Relaxed structures: CoFe

The outermost plane of Fe on both faces of a (11-20) film of CoFe was replaced by Ti, Mn or Mo. The film has 14 atoms in its cell. They relaxed, at the in-plane lattice that an earlier step gave it.

A (11-20) film of CoFe, about 9 Å thick, relaxed in PBE (doubtful):
14
Lattice="3.9209 0 0 0 4.2559 0 0 0 20.3719" pbc="T T F"
Fe 1.96 0.758 6.645
Co 0 2.085 6.586
Fe 1.96 2.886 7.718
Co 0 4.202 7.716
Fe 1.96 0.717 8.947
Co 0 2.115 8.955
Co 0 0.002 10.186
Fe 1.96 2.844 10.186
Fe 1.96 0.717 11.425
Co 0 2.115 11.417
Fe 1.96 2.886 12.654
Co 0 4.202 12.656
Fe 1.96 0.758 13.727
Co 0 2.085 13.786

A (11-20) film of CoFe, about 9 Å thick, with Ti for the outermost Fe, spin-polarized, relaxed in PBE (doubtful):
14
Lattice="3.9209 0 0 0 4.2559 0 0 0 20.2009" pbc="T T F"
Ti 1.96 0.354 5.863
Co 0 2.482 6.055
Co 0 0.355 7.285
Fe 1.96 2.483 7.289
Fe 1.96 0.355 8.714
Co 0 2.483 8.719
Co 0 0.355 10.1
Fe 1.96 2.482 10.1
Fe 1.96 0.355 11.487
Co 0 2.483 11.482
Co 0 0.355 12.916
Fe 1.96 2.483 12.912
Co 0 2.482 14.146
Ti 1.96 0.354 14.338

A (11-20) film of CoFe, about 9 Å thick, with Mn for the outermost Fe, spin-polarized, relaxed in PBE (doubtful: the cells may differ in a second way, such as a distortion that only some of them made, so their differences needn't come from the stated change):
14
Lattice="3.9209 0 0 0 4.2559 0 0 0 20.2009" pbc="T T F"
Mn 1.96 0.354 5.718
Co 0 2.486 6.077
Co 0 0.355 7.257
Fe 1.96 2.481 7.311
Fe 1.96 0.354 8.676
Co 0 2.482 8.729
Co 0 0.354 10.1
Fe 1.96 2.482 10.1
Fe 1.96 0.354 11.525
Co 0 2.482 11.472
Co 0 0.355 12.944
Fe 1.96 2.481 12.889
Co 0 2.486 14.124
Mn 1.96 0.354 14.483

A (11-20) film of CoFe, about 9 Å thick, with Mo for the outermost Fe, spin-polarized, relaxed in PBE (doubtful):
14
Lattice="3.9209 0 0 0 4.2559 0 0 0 20.2009" pbc="T T F"
Mo 1.96 0.639 6.228
Co 0 2.232 6.261
Co 0 0.045 7.518
Fe 1.96 2.759 7.475
Fe 1.96 0.671 8.815
Co 0 2.178 8.778
Co 0 0.047 10.1
Fe 1.96 2.766 10.1
Fe 1.96 0.671 11.386
Co 0 2.178 11.422
Co 0 0.045 12.683
Fe 1.96 2.759 12.726
Co 0 2.232 13.939
Mo 1.96 0.639 13.973
